Relaxed structures: CsReN2F2

Films of CsReN2F2 with (001) faces were cut to different thicknesses. Each has the bulk's composition, and bare surfaces. Indices refer to the conventional cell of the ordered crystal (C2/c). The in-plane lattice was held at the bulk's, and all atoms relaxed.

The (001) surface of CsReN2F2 (C2/c), 6.1 Å film, relaxed in PBEsol (Quantum ESPRESSO):
12
Lattice="6.0892 -0.0108 0 -0.89 6.0238 0 0 0 18.6761" pbc="T T F"
N 0.84 0.95 6.656
F 4.231 1.019 7.143
Cs 2.3 3.309 7.509
Re 5.899 0.573 7.961
F -0.223 4.99 8.545
N 0.142 1.805 9.147
N 3.354 5.681 9.529
F 3.718 2.496 10.131
Re 4.575 0.879 10.715
Cs 1.195 4.177 11.167
F 0.155 0.444 11.533
N 3.546 0.512 12.02

The (001) surface of CsReN2F2 (C2/c), 9.2 Å film, relaxed in PBEsol (Quantum ESPRESSO):
18
Lattice="6.0892 -0.0108 0 -0.89 6.0238 0 0 0 21.7274" pbc="T T F"
N 0.735 1.047 6.711
F 4.183 1.154 7.308
Cs 2.309 3.341 7.438
Re 5.866 0.629 8.065
F -0.215 5.016 8.489
N 0.194 1.809 9.286
N 3.502 5.797 9.579
F 3.681 2.402 10.123
Re 4.663 0.922 10.864
Cs 1.328 4.119 10.864
F 0.18 0.175 11.605
N 3.565 0.488 12.148
N 5.296 2.652 12.442
F 2.439 2.721 13.238
Re 4.199 2.07 13.662
Cs 0.417 4.977 14.29
F 4.962 0.481 14.419
N 4.464 3.077 15.017

The (001) surface of CsReN2F2 (C2/c), 12.2 Å film, relaxed in PBEsol (Quantum ESPRESSO):
24
Lattice="6.0892 -0.0108 0 -0.89 6.0238 0 0 0 24.7788" pbc="T T F"
N 0.367 0.935 6.623
Cs 1.961 3.239 7.239
F 3.886 1.11 7.453
Re 5.626 0.573 8.079
F -0.381 4.993 8.488
N 0.062 1.791 9.207
N 3.407 5.772 9.689
F 3.569 2.338 10.278
Cs 1.257 4.031 10.763
Re 4.593 0.881 10.987
F 0.176 0.17 11.592
N 3.563 0.399 12.311
N 5.208 2.525 12.468
F 2.506 2.765 13.187
Re 4.178 2.043 13.792
Cs 0.535 4.929 14.015
F 5.202 0.587 14.501
N 4.474 3.176 15.09
N 2.62 1.144 15.572
F 2.173 3.966 16.291
Re 3.145 2.352 16.7
F 4.886 1.815 17.325
Cs -0.169 5.72 17.54
N 2.315 2.001 18.156
